Li2Cu4BiAsO8 (P4mm)

Li2Cu4BiAsO8 was built from LiPd2BiO4 (P4/nmm) by replacing 50% of the Bi by As in an ordered pattern, then replacing Pd by Cu.

The geometry is from PBE (Quantum ESPRESSO, 45 Ry cutoff) under symmetry constraints. Values from the machine-learned potential SevenNet-0 follow a separate relaxation.

Computing times, on virtual CPUs of a shared server
Method | k-points | One run
PBE (Quantum ESPRESSO) | 5×5×8 | 2.1 min on 8 CPUs
SevenNet-0 | n/a | under 1 s on 1 CPU
One run is the wall time to compute the 16-atom cell from scratch, at fixed geometry with those k-points, plus any analysis of its bands, orbitals and charges, which differs between methods.

The density of states is a broadened average over interpolated bands, and can be 20% or more from the value at the Fermi level itself. The orbitals' densities at the program's own Fermi level add up to more than the PBE density of states. Two such values in three are over 10% too low, and some by half.

The crystal is tetragonal (P4mm). Its primitive cell in fractional coordinates:
a, b, c = 6.845, 6.845, 4.288 Å; α, β, γ = 90°, 90°, 90°
Li 0 0 0.5071
Li 0.5 0.5 0.5071
O 0.2263 0 0.7899
O 0 0.758 0.2225
O 0.7737 0 0.7899
O 0.258 0.5 0.2225
O 0 0.242 0.2225
O 0.5 0.2737 0.7899
O 0.742 0.5 0.2225
O 0.5 0.7263 0.7899
Cu 0.2481 0.2519 0.9995
Cu 0.2481 0.7481 0.9995
Cu 0.7519 0.7481 0.9995
Cu 0.7519 0.2519 0.9995
As 0 0.5 0.4198
Bi 0.5 0 0.5186

Property | PBE | SevenNet-0
Formation energy (eV/atom) | −1.032 | −1.083
Volume per atom (Å³) | 12.56 | 12.39
Bulk modulus (GPa) | n/a | 57
Density of states within 0.4 eV of E_F (states/eV per atom) | 0.36 | n/a

It has no band gap in PBE, and the states at the Fermi level are mainly Cu d and O p.

At 0 K, SevenNet-0 finds no imaginary vibration in a supercell of 32 atoms.